Relaxed structures: WAsBr

Biaxial strain was applied to a sheet of WAsBr in its plane. Positive strain is tensile. Only the atoms relaxed in the strained cells.

A sheet of WAsBr, relaxed in r2SCAN (VASP):
3
Lattice="3.2904 0 0 -1.6452 2.8496 0 0 0 16.529" pbc="T T F"
Br 1.645 0.95 6.499
W 0 0 8.302
As 1.645 0.95 10.026

A sheet of WAsBr, relaxed in PBEsol (GPAW):
3
Lattice="3.2401 0 0 -1.6201 2.806 0 0 0 16.529" pbc="T T F"
Br 1.62 0.935 6.496
W 0 0 8.289
As 1.62 0.935 10.041

A sheet of WAsBr, relaxed in BLYP (VASP):
3
Lattice="3.3974 0 0 -1.6987 2.9423 0 0 0 16.529" pbc="T T F"
Br 1.699 0.981 6.485
W 0 0 8.308
As 1.699 0.981 10.034

A sheet of WAsBr, relaxed in SCAN (GPAW):
3
Lattice="3.2586 0 0 -1.6293 2.822 0 0 0 16.529" pbc="T T F"
Br 1.629 0.941 6.491
W 0 0 8.307
As 1.629 0.941 10.028

A sheet of WAsBr, relaxed in rev-vdW-DF2 (CP2K):
3
Lattice="3.283 0 0 -1.6415 2.8432 0 0 0 16.529" pbc="T T F"
Br 1.642 0.948 6.467
W 0 0 8.301
As 1.642 0.948 10.057

A sheet of WAsBr, +0.5% biaxial strain in its plane, relaxed in r2SCAN (VASP):
3
Lattice="3.3069 0 0 -1.6535 2.8639 0 0 0 16.529" pbc="T T F"
Br 1.653 0.955 6.506
W 0 0 8.301
As 1.653 0.955 10.019

A sheet of WAsBr, +0.5% biaxial strain in its plane, relaxed in PBEsol (GPAW):
3
Lattice="3.2562 0 0 -1.6281 2.8199 0 0 0 16.529" pbc="T T F"
Br 1.628 0.94 6.504
W 0 0 8.288
As 1.628 0.94 10.033

A sheet of WAsBr, +0.5% biaxial strain in its plane, relaxed in BLYP (VASP):
3
Lattice="3.4143 0 0 -1.7072 2.9569 0 0 0 16.529" pbc="T T F"
Br 1.707 0.986 6.492
W 0 0 8.307
As 1.707 0.986 10.026

A sheet of WAsBr, +0.5% biaxial strain in its plane, relaxed in SCAN (GPAW):
3
Lattice="3.2752 0 0 -1.6376 2.8364 0 0 0 16.529" pbc="T T F"
Br 1.638 0.945 6.498
W 0 0 8.306
As 1.638 0.945 10.021

A sheet of WAsBr, +0.5% biaxial strain in its plane, relaxed in rev-vdW-DF2 (CP2K):
3
Lattice="3.2994 0 0 -1.6497 2.8574 0 0 0 16.529" pbc="T T F"
Br 1.65 0.952 6.475
W 0 0 8.301
As 1.65 0.952 10.05

A sheet of WAsBr, +1% biaxial strain in its plane, relaxed in r2SCAN (VASP):
3
Lattice="3.3234 0 0 -1.6617 2.8781 0 0 0 16.529" pbc="T T F"
Br 1.662 0.959 6.513
W 0 0 8.301
As 1.662 0.959 10.011

A sheet of WAsBr, +1% biaxial strain in its plane, relaxed in PBEsol (GPAW):
3
Lattice="3.2724 0 0 -1.6362 2.8339 0 0 0 16.529" pbc="T T F"
Br 1.636 0.945 6.512
W 0 0 8.288
As 1.636 0.945 10.026

A sheet of WAsBr, +1% biaxial strain in its plane, relaxed in BLYP (VASP):
3
Lattice="3.4313 0 0 -1.7157 2.9716 0 0 0 16.529" pbc="T T F"
Br 1.716 0.991 6.5
W 0 0 8.307
As 1.716 0.991 10.018

A sheet of WAsBr, +1% biaxial strain in its plane, relaxed in rev-vdW-DF2 (CP2K):
3
Lattice="3.3159 0 0 -1.6579 2.8716 0 0 0 16.529" pbc="T T F"
Br 1.658 0.957 6.482
W 0 0 8.301
As 1.658 0.957 10.043

A sheet of WAsBr, +2% biaxial strain in its plane, relaxed in r2SCAN (VASP):
3
Lattice="3.3563 0 0 -1.6781 2.9066 0 0 0 16.529" pbc="T T F"
Br 1.678 0.969 6.527
W 0 0 8.301
As 1.678 0.969 9.998

A sheet of WAsBr, +2% biaxial strain in its plane, relaxed in PBEsol (GPAW):
3
Lattice="3.3048 0 0 -1.6524 2.862 0 0 0 16.529" pbc="T T F"
Br 1.652 0.954 6.528
W 0 0 8.287
As 1.652 0.954 10.011

A sheet of WAsBr, +2% biaxial strain in its plane, relaxed in BLYP (VASP):
3
Lattice="3.4653 0 0 -1.7326 3.001 0 0 0 16.529" pbc="T T F"
Br 1.733 1 6.515
W 0 0 8.308
As 1.733 1 10.003

A sheet of WAsBr, +2% biaxial strain in its plane, relaxed in rev-vdW-DF2 (CP2K):
3
Lattice="3.3487 0 0 -1.6743 2.9 0 0 0 16.529" pbc="T T F"
Br 1.674 0.967 6.497
W 0 0 8.301
As 1.674 0.967 10.028
